Tetragonal FeNiAg2 from first principles

This crystal was built from FeNiCu2 (P4mm) by replacing Cu by Ag.

Structure relaxed by PBEsol in the program VASP. Also run on that structure: r2SCAN (GPAW). Relaxed separately: the machine-learned potential PET-OMat-S.

Computing times, on virtual CPUs of a shared Intel Xeon server
Method | k-points | One run
PBEsol (VASP) | 15×15×6 | not given
r2SCAN (GPAW) | 15×15×6 | 4.4 min on 8 CPUs
PET-OMat-S | n/a | under 1 s on 1 CPU
PBEsol+DMFT (w2dynamics) | 22×22×8 | not given
One run is the wall time to compute the 4-atom cell from scratch, at fixed geometry with those k-points, plus any analysis of its bands, orbitals and charges, which differs between methods. DMFT's k-points and times are for primitive cells, which can have fewer atoms, and one run covers its bands and all the iterations of its loop.

The anisotropy is the energy with the spins across an axis, as a mean over such directions, less that with them along it. Here that axis is the crystal's main axis of symmetry. It is the spin-orbit part alone, with no dipolar or shape energy, for a perfectly ordered crystal at 0 K, from the magnetic force theorem on a finer k-mesh than the one listed (in the first method, 24×24×9). In tests on 17 metals, PBEsol gave the measured sign for 16, but came within a factor of two for only 10. Bulk FeNiAg2 was computed with parallel spins. At its relaxed geometry under PBEsol, one antiparallel start ends within 15 meV per magnetic atom, so the true order is left open.

The crystal is tetragonal (P4mm). Its primitive cell in JSON:
{"lattice_angstrom": [[2.7402, 0.0, 0.0], [0.0, 2.7402, 0.0], [0.0, 0.0, 7.3691]], "species": ["Fe", "Ni", "Ag", "Ag"], "fractional": [[0.0, 0.0, 0.0244], [0.5, 0.5, 0.2153], [0.0, 0.0, 0.4686], [0.5, 0.5, 0.7601]]}

Method | Formation energy (eV/atom) | Spin moment per atom (μB) | Volume per atom (Å³) | Magnetocrystalline anisotropy (positive for an easy axis), in meV/atom
PBEsol | 0.175 | 0.84 | 13.83 | −0.044
PET-OMat-S | 0.163 | n/a | 14.57 | n/a
r2SCAN | n/a | 0.93 | n/a | n/a

It has no band gap in PBEsol, and the states at the Fermi level are mainly Fe d and Ni d. Dynamical mean-field theory (PBEsol+DMFT in w2dynamics; U = 6.6 eV and J = 0.82 eV on Fe d; U = 8.5 eV and J = 0.93 eV on Ni d) describes the paramagnet at 600 K. Such results depend on U and J. The paramagnet is a bad metal, in which d electrons of Fe scatter too strongly to form quasiparticles, so it has no mass enhancement. It has unscreened d moments of up to 2.5 μB.

At 0 K, PBEsol finds no imaginary vibration at the zone centre. In PBEsol it is unstable against its elements.